Computed properties of LaHfSbO6 (P312)

The starting structure is a calculated one, made by putting other elements into a structure from the Materials Project or the Crystallography Open Database and relaxing it with the learned potential PET-OMat.

Structure relaxed by HSE06 in the program VASP. Relaxed separately: r2SCAN (VASP) and the machine-learned potential SevenNet-l3i5.

Computing times, on virtual CPUs of a shared Intel Xeon server
Method | k-points | One run
HSE06 (VASP) | 3×3×3 | 7.9 min on 6 CPUs
r2SCAN (VASP) | 6×6×5 | 2.9 min on 1 CPU
TM (VASP) | 6×6×5 | 3.1 min on 1 CPU
HSEsol (VASP) | 3×3×3 | 5.6 min on 4 CPUs
SevenNet-l3i5 | n/a | under 1 s on 1 CPU
One run is the wall time to compute the 9-atom cell from scratch, at fixed geometry with those k-points, plus any analysis of its bands, orbitals and charges, which differs between methods. Semilocal runs correct the energies, forces and stresses of HSE06 (VASP) for a coarse k-mesh, and a single run's time leaves them out.

Spin-orbit coupling is left out of the properties listed below, though the crystal holds Sb. The HSE06 k-mesh is coarse, which can put its gap about 0.1 eV off.

The crystal is trigonal (P312). Its primitive cell in JSON:
{"lattice_angstrom": [[5.3741, 0.0, 0.0], [-2.6871, 4.6541, 0.0], [0.0, 0.0, 5.1541]], "species": ["O", "O", "O", "O", "O", "O", "Sb", "La", "Hf"], "fractional": [[0.3736, 0.0122, 0.2862], [0.9878, 0.3615, 0.2862], [0.6385, 0.6264, 0.2862], [0.9878, 0.6264, 0.7138], [0.6385, 0.0122, 0.7138], [0.3736, 0.3615, 0.7138], [0.6667, 0.3333, 0.5], [0.0, 0.0, 0.0], [0.3333, 0.6667, 0.5]]}

Band gap (eV): HSE06 gives 5.23, r2SCAN gives 4.08
Formation energy (eV/atom): HSE06 gives −2.887, r2SCAN gives −3.046, SevenNet-l3i5 gives −2.756
Volume per atom (Å³): HSE06 gives 14.32, r2SCAN gives 14.36, SevenNet-l3i5 gives 14.73
Bulk modulus (GPa): SevenNet-l3i5 gives 125
Harmonic-mean electron mass (m_e): r2SCAN gives 0.550

In HSE06 the gap is nearly direct.

At 0 K, PBEsol in the program VASP finds no imaginary vibration at the zone centre.